Relaxed structures: NaCl

Films of NaCl with (001) faces were cut to different thicknesses. Each has the bulk's composition, and bare surfaces. The in-plane lattice was held at the bulk's, and all atoms relaxed.

The (001) surface of NaCl (Fm-3m), 5.6 Å film, relaxed in PBEsol (VASP):
4
Lattice="3.9559 0 0 0 3.9559 0 0 0 15.7973" pbc="T T F"
Cl 0 0 6.441
Na 1.978 1.978 6.594
Na 0 0 9.203
Cl 1.978 1.978 9.356

The (001) surface of NaCl (Fm-3m), 8.4 Å film, relaxed in PBEsol (VASP):
6
Lattice="3.9559 0 0 0 3.9559 0 0 0 18.5946" pbc="T T F"
Cl 0 0 6.458
Na 1.978 1.978 6.549
Na 0 0 9.297
Cl 1.978 1.978 9.297
Na 1.978 1.978 12.045
Cl 0 0 12.136

The (001) surface of NaCl (Fm-3m), 11.2 Å film, relaxed in PBEsol (VASP):
8
Lattice="3.9559 0 0 0 3.9559 0 0 0 21.3919" pbc="T T F"
Cl 0 0 6.447
Na 1.978 1.978 6.552
Na 0 0 9.267
Cl 1.978 1.978 9.31
Cl 0 0 12.082
Na 1.978 1.978 12.125
Na 0 0 14.84
Cl 1.978 1.978 14.945

The (001) surface of NaCl (Fm-3m), 14.0 Å film, relaxed in PBEsol (VASP):
10
Lattice="3.9559 0 0 0 3.9559 0 0 0 24.1892" pbc="T T F"
Cl 0 0 6.446
Na 1.978 1.978 6.548
Na 0 0 9.27
Cl 1.978 1.978 9.302
Cl 0 0 12.095
Na 1.978 1.978 12.095
Na 0 0 14.919
Cl 1.978 1.978 14.887
Na 1.978 1.978 17.641
Cl 0 0 17.743
